Magnetic moments of IrFe7O12 (C2/m)

The starting structure is that of BiMn7O12 (C2/m), with Mn replaced by Fe, and Bi replaced by Ir.

VASP relaxed the atoms and the lattice in PBE+U, with PBE PAW potentials (O, Fe_pv, Ir), a 520 eV cutoff, Gaussian smearing of 0.05 eV, U = 5.3 eV on Fe d and 4×4×5 k-points along the computed cell's own vectors. r2SCAN was run once at that geometry, with no U, from the same starting spins. The spins are collinear and spin–orbit coupling is left out, so no moment has an orbital part. An atom's moment is the part within a sphere round it, so the atoms' moments needn't add up to the cell's. In a test, such moments on V to Ni lay typically 0.2 to 0.4 μB from measured ordered moments. In a test, a search of spin orders like the one below ended with antiparallel spins for three in four known antiferromagnets, and with parallel ones for seven in eight ferromagnets.

Computing times, on virtual CPUs of a shared Intel Xeon server
Method | k-points | Work | Runs | Total CPU time
PBE+U (VASP) | 4×4×5 | 1 cell of 20 atoms, relaxed | 6 | 20 h
r2SCAN (VASP) | 4×4×5 | 1 cell of 20 atoms, fixed geometry | 1 | 10 h
A total includes any relaxation, mostly from another method's geometry, and further runs for band edges, spin states, other properties or references, whose cells and meshes can differ.

A machine-learned potential finds that the relaxed structure, once disturbed, distorts and gains about 117 meV per atom or more. In a metal, r2SCAN tends to overstate moments. The PBE+U formation energy is against the pure elements, each relaxed by the same method but with no U on Fe. It includes the fitted corrections of Wang et al. (2021) that the Materials Project uses: −0.687 eV for each O and −2.256 eV for each Fe. In a test on known compounds, such values lay typically 0.05 eV per atom from measured enthalpies, and over 0.18 in one case of ten. It doesn't show whether the crystal is stable against other compounds.

The crystal is monoclinic (C2/m). Its 20-atom cell in extended XYZ format, in Å:
20
Lattice="5.1244 -4.1212 -0.0169 5.1244 4.1212 -0.0169 -5.1373 0 5.1011" pbc="T T T"
O 4.071 2.824 1.118
O 1.041 2.824 3.949
O 1.041 -2.824 3.949
O 4.071 -2.824 1.118
O 3.174 0 4.287
O 1.938 0 0.78
O 0.836 0 3.199
O 4.275 0 1.869
O 6.399 -1.286 1.158
O -1.288 -1.286 3.909
O -1.288 1.286 3.909
O 6.399 1.286 1.158
Fe 2.556 0 2.534
Fe -2.569 0 2.551
Fe 5.124 0 -0.017
Fe 2.562 2.061 -0.008
Fe 2.562 -2.061 -0.008
Fe -0.006 -2.061 2.542
Fe -0.006 2.061 2.542
Ir 0 0 0

Spin moments in μB, in the same order of atoms:
PBE+U: 0.14 0.14 0.14 0.14 0.10 0.10 0.19 0.19 0.27 0.27 0.27 0.27 3.10 3.77 4.32 4.30 4.30 4.31 4.31 −0.37
r2SCAN: 0.22 0.22 0.22 0.22 0.17 0.17 0.29 0.29 0.32 0.32 0.32 0.32 2.91 3.96 4.08 3.99 3.99 3.99 3.99 0.08

Property | Method and value
Net spin moment of the 20-atom cell | PBE+U gives 31.00 μB, r2SCAN gives 30.91 μB
Formation energy | PBE+U gives −1.367 eV/atom
Volume | PBE+U gives 10.74 Å³ per atom

In PBE+U the state given has antiparallel spins that don't cancel, and no gap or one of under 0.1 eV. Its spins started with sizes of 5 μB on Fe and 1 μB on Ir. The crystal was first relaxed from a start with parallel spins, and two other patterns of signs were then tried at that geometry. The first state is the one given. The nearest other had antiparallel spins that don't cancel, with a net moment of 4.79 μB for this cell, and lay 20 meV per atom of Fe or Ir above it. An order that wasn't tried may lie lower. The relaxation kept the symmetry of the atoms and their starting spins. Any distortions of under 0.02 Å were then averaged out.